Relaxed structures: RbKAl2F8

One point defect at a time was put into RbKAl2F8: F vacancy (site 3 of 3); Al vacancy. The perfect cell has 24 atoms. Its lattice was held, and the atoms relaxed.

A neutral F vacancy (site 3 of 3) in RbKAl2F8 (Cmmm), 24-atom cell, spin-polarized, relaxed in PBEsol (GPAW):
23
Lattice="-5.1003 5.1003 0 -5.1009 -5.1009 0 5.1006 0.0003 6.2471" pbc="T T T"
Al 0 0 0.02
Al -2.55 2.55 0.001
F -2.55 -2.55 1.78
F -5.101 0 1.768
F -2.55 2.55 1.782
Rb -2.546 0.004 3.129
Rb 2.546 -0.004 3.129
K -5.096 -2.476 3.2
K -5.105 2.476 3.2
F 0 0 4.428
F -2.55 -2.55 4.46
F -5.101 0 4.473
F -2.55 2.55 4.458
F 1 -3.537 6.238
Al 2.55 -2.55 6.246
F -0.999 -1.547 6.225
F -3.537 -1 6.246
F 1.546 -0.999 6.227
Al 0 0 6.228
F -1.546 0.999 6.227
F 3.537 1 6.246
F 0.999 1.547 6.225
F -1 3.537 6.238

A neutral Al vacancy in RbKAl2F8 (Cmmm), 24-atom cell, spin-polarized, relaxed in PBEsol (GPAW):
23
Lattice="-5.1003 5.1003 0 -5.1009 -5.1009 0 5.1006 0.0003 6.2471" pbc="T T T"
F -3.488 -0.888 0.039
F -6.082 -1.436 0.136
F -8.542 -0.866 0.059
F -6.609 1.313 0.098
F -4.289 -3.478 0.691
F -0.362 -0.457 1.552
F -5.311 0.379 1.65
F -2.604 2.511 1.802
F -3.042 -3.117 2.192
Rb -2.798 -0.274 2.676
K -0.215 -2.489 2.971
K -0.241 2.248 3.14
Rb 2.578 -0.204 3.627
F -0.136 0.005 4.449
F -2.425 -2.347 4.458
F -4.558 0.842 4.574
F -2.348 1.535 5.178
F -0.662 3.866 5.226
F 3.588 1.112 6.149
F 1.038 1.628 6.068
Al -2.519 -2.446 6.243
Al 0.147 -0.017 6.19
Al -5.024 0.084 6.156
